Relaxed structures: C

One point defect at a time was put into pure C: C vacancy (site 1 of 2); C vacancy (site 2 of 2); C interstitial. The perfect cell has 36 atoms. Its lattice was held, and the atoms relaxed.

A neutral C vacancy (site 1 of 2) in C (R-3m), 36-atom cell, spin-polarized, relaxed in rev-vdW-DF2 (VASP) (doubtful: the cells may differ in a second way, such as a distortion that only some of them made, so their differences needn't come from the stated change):
35
Lattice="-7.3968 0 0 -3.6984 6.4058 0 1.2328 3.5588 -6.7833" pbc="T T T"
C -6.077 3.51 -5.108
C -3.613 3.508 -5.11
C -1.147 3.509 -5.117
C -7.311 4.222 -5.112
C -4.845 4.221 -5.107
C -2.378 4.22 -5.114
C -7.311 5.643 -5.11
C -4.846 5.645 -5.107
C -2.379 5.645 -5.11
C -8.543 6.355 -5.109
C -6.077 6.355 -5.109
C -3.612 6.356 -5.107
C -8.544 7.78 -5.106
C -6.077 7.78 -5.11
C -3.613 7.779 -5.108
C -9.775 8.491 -5.109
C -7.31 8.492 -5.109
C -4.846 8.491 -5.112
C -5.029 1.48 -1.676
C -2.557 1.522 -1.682
C -0.085 1.48 -1.674
C -6.255 2.188 -1.673
C -3.787 2.171 -1.675
C -1.327 2.171 -1.676
C -6.255 3.604 -1.674
C -3.785 3.614 -1.673
C -1.328 3.614 -1.676
C -7.475 4.334 -1.676
C -5.035 4.334 -1.671
C -2.556 4.323 -1.673
C -7.527 5.724 -1.682
C -4.983 5.724 -1.671
C -2.557 5.742 -1.673
C -8.705 6.465 -1.675
C -3.806 6.464 -1.671

A neutral C vacancy (site 2 of 2) in C (R-3m), 36-atom cell, spin-polarized, relaxed in rev-vdW-DF2 (VASP) (doubtful: the cells may differ in a second way, such as a distortion that only some of them made, so their differences needn't come from the stated change):
35
Lattice="-7.3968 0 0 -3.6984 6.4058 0 1.2328 3.5588 -6.7833" pbc="T T T"
C -6.064 3.501 -5.113
C -3.599 3.502 -5.112
C -1.133 3.501 -5.113
C -7.297 4.213 -5.111
C -4.831 4.213 -5.11
C -2.366 4.213 -5.113
C -7.297 5.637 -5.113
C -4.832 5.636 -5.113
C -2.366 5.637 -5.116
C -8.53 6.348 -5.113
C -6.064 6.348 -5.111
C -3.599 6.348 -5.112
C -8.531 7.772 -5.112
C -6.064 7.772 -5.114
C -3.599 7.772 -5.113
C -9.763 8.483 -5.11
C -7.297 8.483 -5.109
C -4.831 8.484 -5.111
C -5.04 1.501 -1.672
C -2.572 1.485 -1.673
C -0.103 1.5 -1.67
C -6.271 2.149 -1.668
C -3.798 2.193 -1.672
C -1.345 2.192 -1.674
C -3.82 3.614 -1.672
C -1.322 3.614 -1.676
C -2.571 4.336 -1.672
C -7.54 4.353 -1.68
C -4.996 4.356 -1.668
C -7.489 5.744 -1.676
C -5.049 5.745 -1.67
C -2.571 5.755 -1.669
C -8.739 6.464 -1.672
C -6.269 6.475 -1.674
C -3.799 6.464 -1.667

A neutral C interstitial in C (R-3m), 36-atom cell, spin-polarized, relaxed in rev-vdW-DF2 (VASP):
{"group": "C2/m", "cell": {"a": 12.812, "b": 7.397, "c": 8.856, "beta": 130.01}, "sites": [["C", "2c", 0, 0, 0.5], ["C", "4i", 0.0105, 0, 0.7753], ["C", "4i", 0.0623, 0.5, 0.7652], ["C", "4i", 0.1041, 0, 0.2336], ["C", "4i", 0.1587, 0.5, 0.2321], ["C", "4i", 0.1728, 0.5, 0.7644], ["C", "4i", 0.2347, 0, 0.7767], ["C", "8j", 0.0074, 0.3335, 0.7671], ["C", "8j", 0.0665, 0.1677, 0.7757], ["C", "8j", 0.1044, 0.3331, 0.2344], ["C", "8j", 0.1602, 0.1668, 0.2353], ["C", "8j", 0.1782, 0.1676, 0.7756], ["C", "8j", 0.2296, 0.3336, 0.7667]]}
